Crystal record: Ag5In2Sn (Pmmm)

The starting structure is that of Ag3In (Pm-3m), with 1/6 of the Ag replaced by Sn in one ordered arrangement.

The geometry is from r2SCAN (our DFT code, 500 eV cutoff) under symmetry constraints. Values from the machine-learned potential PET-OMAD-S follow a separate relaxation.

Computing times, on virtual CPUs of a shared AMD EPYC server
Method | k-points | One run
r2SCAN (our DFT code) | 8×8×4 | 77 s on 1 CPU
r2SCAN (VASP) | 8×8×4 | not given
MS0 (VASP) | 8×8×4 | not given
r2SCAN+SOC (our DFT code) | 8×8×4 | 82 s on 2 CPUs
HSE06 (our DFT code) | 8×8×4 | 48 s on 8 CPUs
PET-OMAD-S | n/a | under 1 s on 1 CPU
One run is the wall time to compute the 8-atom cell from scratch, at fixed geometry with those k-points, plus any analysis of its bands, orbitals and charges, which differs between methods.

The density of states is a broadened average over interpolated bands, and can be 20% or more from the value at the Fermi level itself.

Formation energy (eV/atom): r2SCAN gives 0.023, PET-OMAD-S gives −0.019
Bulk modulus (GPa): PET-OMAD-S gives 82
Density of states within 0.4 eV of E_F (states/eV per atom): r2SCAN gives 0.32

At 0 K, PET-OMAD-S finds no imaginary vibration in a supercell of 32 atoms. In r2SCAN it is unstable against its elements.

data_Ag5In2Sn
_symmetry_space_group_name_H-M 'Pmmm'
_symmetry_Int_Tables_number 47
_cell_length_a 4.219
_cell_length_b 4.295
_cell_length_c 8.684
_cell_angle_alpha 90
_cell_angle_beta 90
_cell_angle_gamma 90
loop_
_atom_site_label
_atom_site_fract_x
_atom_site_fract_y
_atom_site_fract_z
Ag1 0.5 0.5 0.26
Ag2 0 0.5 0
Ag3 0 0.5 0.5
Ag4 0.5 0 0.5
In1 0 0 0.2644
Sn1 0.5 0 0